Relaxed structures: Ba5AuZn4

A uniaxial stress strained Ba5AuZn4 along [100]. Positive strain is tensile. The atoms and the rest of the lattice relaxed, so that the only stress is the imposed one.

Ba5AuZn4 (P4/mmm), -1.5% uniaxial strain along [100], relaxed in r2SCAN:
{"group": "Pmmm", "cell": {"a": 3.972, "b": 4.048, "c": 20.622}, "sites": [["Au", "1h", 0.5, 0.5, 0.5], ["Ba", "1a", 0, 0, 0], ["Ba", "2q", 0, 0, 0.201], ["Ba", "2q", 0, 0, 0.4039], ["Zn", "2t", 0.5, 0.5, 0.1015], ["Zn", "2t", 0.5, 0.5, 0.3007]]}

Ba5AuZn4 (P4/mmm), -1.5% uniaxial strain along [100], relaxed in PBEsol:
{"group": "Pmmm", "cell": {"a": 3.892, "b": 3.97, "c": 20.133}, "sites": [["Au", "1h", 0.5, 0.5, 0.5], ["Ba", "1a", 0, 0, 0], ["Ba", "2q", 0, 0, 0.2009], ["Ba", "2q", 0, 0, 0.4042], ["Zn", "2t", 0.5, 0.5, 0.101], ["Zn", "2t", 0.5, 0.5, 0.3003]]}

Ba5AuZn4 (P4/mmm), -1.5% uniaxial strain along [100], relaxed in HSE06:
{"group": "Pmmm", "cell": {"a": 4.011, "b": 4.085, "c": 20.914}, "sites": [["Au", "1h", 0.5, 0.5, 0.5], ["Ba", "1a", 0, 0, 0], ["Ba", "2q", 0, 0, 0.2012], ["Ba", "2q", 0, 0, 0.4046], ["Zn", "2t", 0.5, 0.5, 0.1019], ["Zn", "2t", 0.5, 0.5, 0.3012]]}

Ba5AuZn4 (P4/mmm), -0.75% uniaxial strain along [100], relaxed in r2SCAN:
{"group": "Pmmm", "cell": {"a": 4.002, "b": 4.04, "c": 20.586}, "sites": [["Au", "1h", 0.5, 0.5, 0.5], ["Ba", "1a", 0, 0, 0], ["Ba", "2q", 0, 0, 0.201], ["Ba", "2q", 0, 0, 0.4039], ["Zn", "2t", 0.5, 0.5, 0.1015], ["Zn", "2t", 0.5, 0.5, 0.3007]]}

Ba5AuZn4 (P4/mmm), -0.75% uniaxial strain along [100], relaxed in PBEsol:
{"group": "Pmmm", "cell": {"a": 3.921, "b": 3.96, "c": 20.097}, "sites": [["Au", "1h", 0.5, 0.5, 0.5], ["Ba", "1a", 0, 0, 0], ["Ba", "2q", 0, 0, 0.2009], ["Ba", "2q", 0, 0, 0.4042], ["Zn", "2t", 0.5, 0.5, 0.101], ["Zn", "2t", 0.5, 0.5, 0.3003]]}

Ba5AuZn4 (P4/mmm), -0.75% uniaxial strain along [100], relaxed in HSE06:
{"group": "Pmmm", "cell": {"a": 4.041, "b": 4.078, "c": 20.879}, "sites": [["Au", "1h", 0.5, 0.5, 0.5], ["Ba", "1a", 0, 0, 0], ["Ba", "2q", 0, 0, 0.2012], ["Ba", "2q", 0, 0, 0.4046], ["Zn", "2t", 0.5, 0.5, 0.1019], ["Zn", "2t", 0.5, 0.5, 0.3011]]}

Ba5AuZn4 (P4/mmm), +0.75% uniaxial strain along [100], relaxed in r2SCAN:
{"group": "Pmmm", "cell": {"a": 4.025, "b": 4.063, "c": 20.507}, "sites": [["Au", "1h", 0.5, 0.5, 0.5], ["Ba", "1a", 0, 0, 0], ["Ba", "2q", 0, 0, 0.201], ["Ba", "2q", 0, 0, 0.404], ["Zn", "2t", 0.5, 0.5, 0.1016], ["Zn", "2t", 0.5, 0.5, 0.3007]]}

Ba5AuZn4 (P4/mmm), +0.75% uniaxial strain along [100], relaxed in PBEsol:
{"group": "Pmmm", "cell": {"a": 3.941, "b": 3.981, "c": 20.02}, "sites": [["Au", "1h", 0.5, 0.5, 0.5], ["Ba", "1a", 0, 0, 0], ["Ba", "2q", 0, 0, 0.2009], ["Ba", "2q", 0, 0, 0.4042], ["Zn", "2t", 0.5, 0.5, 0.101], ["Zn", "2t", 0.5, 0.5, 0.3003]]}

Ba5AuZn4 (P4/mmm), +0.75% uniaxial strain along [100], relaxed in HSE06:
{"group": "Pmmm", "cell": {"a": 4.065, "b": 4.102, "c": 20.803}, "sites": [["Au", "1h", 0.5, 0.5, 0.5], ["Ba", "1a", 0, 0, 0], ["Ba", "2q", 0, 0, 0.2012], ["Ba", "2q", 0, 0, 0.4047], ["Zn", "2t", 0.5, 0.5, 0.102], ["Zn", "2t", 0.5, 0.5, 0.301]]}

Ba5AuZn4 (P4/mmm), +1.5% uniaxial strain along [100], relaxed in r2SCAN:
{"group": "Pmmm", "cell": {"a": 4.017, "b": 4.093, "c": 20.462}, "sites": [["Au", "1h", 0.5, 0.5, 0.5], ["Ba", "1a", 0, 0, 0], ["Ba", "2q", 0, 0, 0.201], ["Ba", "2q", 0, 0, 0.404], ["Zn", "2t", 0.5, 0.5, 0.1016], ["Zn", "2t", 0.5, 0.5, 0.3006]]}

Ba5AuZn4 (P4/mmm), +1.5% uniaxial strain along [100], relaxed in PBEsol:
{"group": "Pmmm", "cell": {"a": 3.932, "b": 4.01, "c": 19.977}, "sites": [["Au", "1h", 0.5, 0.5, 0.5], ["Ba", "1a", 0, 0, 0], ["Ba", "2q", 0, 0, 0.2009], ["Ba", "2q", 0, 0, 0.4043], ["Zn", "2t", 0.5, 0.5, 0.101], ["Zn", "2t", 0.5, 0.5, 0.3003]]}

Ba5AuZn4 (P4/mmm), +1.5% uniaxial strain along [100], relaxed in HSE06:
{"group": "Pmmm", "cell": {"a": 4.058, "b": 4.133, "c": 20.76}, "sites": [["Au", "1h", 0.5, 0.5, 0.5], ["Ba", "1a", 0, 0, 0], ["Ba", "2q", 0, 0, 0.2012], ["Ba", "2q", 0, 0, 0.4046], ["Zn", "2t", 0.5, 0.5, 0.102], ["Zn", "2t", 0.5, 0.5, 0.3009]]}

Ba5AuZn4 (P4/mmm), +1.5% uniaxial strain along [100], other dimensions held, relaxed in r2SCAN:
{"group": "Pmmm", "cell": {"a": 4.032, "b": 4.093, "c": 20.548}, "sites": [["Au", "1h", 0.5, 0.5, 0.5], ["Ba", "1a", 0, 0, 0], ["Ba", "2q", 0, 0, 0.2011], ["Ba", "2q", 0, 0, 0.4041], ["Zn", "2t", 0.5, 0.5, 0.1016], ["Zn", "2t", 0.5, 0.5, 0.3007]]}

Ba5AuZn4 (P4/mmm), +1.5% uniaxial strain along [100], other dimensions held, relaxed in PBEsol:
{"group": "Pmmm", "cell": {"a": 3.951, "b": 4.01, "c": 20.06}, "sites": [["Au", "1h", 0.5, 0.5, 0.5], ["Ba", "1a", 0, 0, 0], ["Ba", "2q", 0, 0, 0.201], ["Ba", "2q", 0, 0, 0.4044], ["Zn", "2t", 0.5, 0.5, 0.101], ["Zn", "2t", 0.5, 0.5, 0.3004]]}

Ba5AuZn4 (P4/mmm), +1.5% uniaxial strain along [100], other dimensions held, relaxed in HSE06:
{"group": "Pmmm", "cell": {"a": 4.072, "b": 4.133, "c": 20.841}, "sites": [["Au", "1h", 0.5, 0.5, 0.5], ["Ba", "1a", 0, 0, 0], ["Ba", "2q", 0, 0, 0.2012], ["Ba", "2q", 0, 0, 0.4047], ["Zn", "2t", 0.5, 0.5, 0.102], ["Zn", "2t", 0.5, 0.5, 0.301]]}
